Trigonal CaOsF6 from first principles

This crystal was modelled from BaOsF6 (R-3) by replacing Ba by Ca.

How was it computed?
Our DFT code relaxed the cell in HSE06, with our DFT code's soft PAW datasets, plane waves to 420 eV, Gaussian smearing of 0.1 eV, and energies, forces and stresses corrected to twice the k-points along each axis by r2SCAN's change. That geometry also served for G0W0@HSE06 (VASP) and PBEsol+SOC (VASP). A copy was also relaxed with r2SCAN (our DFT code).

Computing times, on virtual CPUs of a shared Intel Xeon server
Method | k-points | One run
HSE06 (our DFT code) | 4×4×4 | 82 s on 2 CPUs
r2SCAN (our DFT code) | 8×8×8 | 3.3 min on 2 CPUs
PBEsol+SOC (VASP) | 8×8×8 | not given
HISS (our DFT code) | 4×4×4 | 1.7 min on 2 CPUs
G0W0@HSE06 (VASP) | 3×3×3 | not given
evGW0@r2SCAN (VASP) | 3×3×3 | not given
One run is the wall time to compute the 8-atom cell from scratch, at fixed geometry with those k-points, plus any analysis of its bands, orbitals and charges, which differs between methods. Semilocal runs correct the energies, forces and stresses of HSE06 (our DFT code) and HISS (our DFT code) for a coarse k-mesh, and a single run's time leaves them out.

A machine-learned potential finds that this structure, once disturbed, distorts and gains at least 76 meV per atom. The G0W0@HSE06 gap is rough, as its basis and k-mesh aren't fully converged. The HSE06 k-mesh is coarse, which can put its gap about 0.05 eV off. Bulk CaOsF6 was computed with parallel spins. At its relaxed geometry under PBEsol, the lower of two antiparallel starts ends within 15 meV per magnetic atom, so the true order is left open.

What does the calculation predict?
Property | HSE06 | G0W0@HSE06 | r2SCAN | PBEsol+SOC
Band gap (eV) | 2.17 | 4.25 | 0.48 | n/a
Formation energy (eV/atom) | −2.567 | n/a | −2.685 | n/a
Spin moment per atom (μB) | 0.25 | n/a | 0.25 | 0.18
Volume per atom (Å³) | 12.56 | n/a | 12.04 | n/a
Highest TO phonon at Γ (cm⁻¹) | 655 | n/a | 640 | n/a

The self-consistent evGW0@r2SCAN in the program VASP gives a band gap of 3.87 eV.

What is known of its stability?
At 0 K, HSE06 finds it unstable, with imaginary vibration at the zone centre (down to 761i cm⁻¹).

Where are the atoms?
The crystal is trigonal, R-3 (No. 148, hexagonal axes), with a = 7.068 Å, c = 6.967 Å. Its sites are F 18f (0.2419, 0.0829, 0.325); Ca 3a (0, 0, 0); Os 3b (0, 0, 1/2). Os has 6 F at 1.94 Å.